Relaxed structures: SrBiS2F

One point defect at a time was put into a sheet of SrBiS2F: F vacancy; S vacancy (5-fold site). The perfect cell has 20 atoms. Its lattice was held, and the atoms relaxed.

A sheet of SrBiS2F, relaxed in r2SCAN (VASP):
20
Lattice="-4.0344 4.0344 0 -4.0344 -4.0344 0 0 0 23.9653" pbc="T T F"
S -4.034 -2.017 6.543
S -4.034 2.017 6.543
Bi -6.052 0 6.839
Bi -2.017 0 6.839
S -6.052 0 9.308
S -2.017 0 9.308
Sr -4.034 -2.017 10.527
Sr -4.034 2.017 10.527
F -2.017 -2.017 11.983
F -4.034 0 11.983
F 0 0 11.983
F -2.017 2.017 11.983
Sr -6.052 0 13.438
Sr -2.017 0 13.438
S -4.034 -2.017 14.657
S -4.034 2.017 14.657
Bi -4.034 -2.017 17.126
Bi -4.034 2.017 17.126
S -6.052 0 17.423
S -2.017 0 17.423

A sheet of SrBiS2F, relaxed in PBEsol (GPAW):
20
Lattice="-3.9938 3.9938 0 -3.9938 -3.9938 0 0 0 23.9653" pbc="T T F"
S -3.994 -1.997 6.523
S -3.994 1.997 6.523
Bi -5.991 0 6.864
Bi -1.997 0 6.864
S -5.991 0 9.336
S -1.997 0 9.336
Sr -3.994 -1.997 10.535
Sr -3.994 1.997 10.535
F -1.997 -1.997 11.983
F -3.994 0 11.983
F 0 0 11.983
F -1.997 1.997 11.983
Sr -5.991 0 13.431
Sr -1.997 0 13.431
S -3.994 -1.997 14.63
S -3.994 1.997 14.63
Bi -3.994 -1.997 17.101
Bi -3.994 1.997 17.101
S -5.991 0 17.442
S -1.997 0 17.442

A neutral F vacancy in a sheet of SrBiS2F, 20-atom cell, relaxed in r2SCAN (VASP):
19
Lattice="-4.0344 4.0344 0 -4.0344 -4.0344 0 0 0 23.9653" pbc="T T F"
S -4.034 -1.897 6.933
S -4.034 1.897 6.933
Bi -6.054 0 6.977
Bi -2.014 0 6.977
S -6.157 0 9.484
S -1.911 0 9.484
Sr -4.034 -1.882 10.397
Sr -4.034 1.882 10.397
F -2.017 -2.017 11.983
F -4.034 0 11.983
F -2.017 2.017 11.983
Sr -5.916 0 13.568
Sr -2.153 0 13.568
S -4.034 -2.123 14.482
S -4.034 2.123 14.482
Bi -4.034 -2.02 16.989
S -5.932 0 17.032
S -2.137 0 17.032
Bi -4.034 2.02 16.989

A neutral F vacancy in a sheet of SrBiS2F, 20-atom cell, relaxed in PBEsol (GPAW):
19
Lattice="-3.9938 3.9938 0 -3.9938 -3.9938 0 0 0 23.9653" pbc="T T F"
S -3.994 -1.893 6.96
Bi -6.02 0 7.005
Bi -1.968 0 7.005
S -3.994 1.893 6.96
S -6.098 0 9.51
S -1.89 0 9.51
Sr -3.994 -1.863 10.404
Sr -3.994 1.863 10.404
F -1.997 -1.997 11.983
F -3.994 0 11.983
F -1.997 1.997 11.983
Sr -5.857 0 13.562
Sr -2.131 0 13.562
S -3.994 -2.104 14.456
S -3.994 2.104 14.456
Bi -3.994 -2.026 16.96
S -5.887 0 17.005
S -2.1 0 17.005
Bi -3.994 2.026 16.96

A neutral S vacancy (5-fold site) in a sheet of SrBiS2F, 20-atom cell, relaxed in r2SCAN (VASP):
19
Lattice="-4.0344 4.0344 0 -4.0344 -4.0344 0 0 0 23.9653" pbc="T T F"
S -4.034 -2.017 6.811
S -4.034 2.017 6.781
Bi -6.052 0 7.007
Bi -2.017 0 7.007
S -6.052 0 9.484
S -2.017 0 9.484
Sr -4.034 -2.017 10.594
Sr -4.034 2.017 10.667
F -4.034 -4 12.132
F -6.017 -2.017 12.132
F -2.052 -2.017 12.132
F -4.034 -0.034 12.132
Sr -6.052 0 13.533
Sr -2.017 0 13.533
S -4.034 2.017 14.608
Bi -4.034 -2.017 16.274
S -6.052 0 16.811
S -2.017 0 16.811
Bi -4.034 2.017 17.088

A neutral S vacancy (5-fold site) in a sheet of SrBiS2F, 20-atom cell, relaxed in PBEsol (GPAW):
19
Lattice="-3.9938 3.9938 0 -3.9938 -3.9938 0 0 0 23.9653" pbc="T T F"
S -3.994 -1.997 6.84
S -3.994 1.997 6.814
Bi -5.991 0 7.034
Bi -1.997 0 7.034
S -5.991 0 9.516
S -1.997 0 9.516
Sr -3.994 -1.997 10.587
Sr -3.994 1.997 10.653
F -3.994 -3.961 12.134
F -5.958 -1.997 12.134
F -2.029 -1.997 12.134
F -3.994 -0.032 12.134
Sr -5.991 0 13.514
Sr -1.997 0 13.514
S -3.994 1.997 14.6
Bi -3.994 -1.997 16.225
S -5.991 0 16.78
S -1.997 0 16.78
Bi -3.994 1.997 17.078
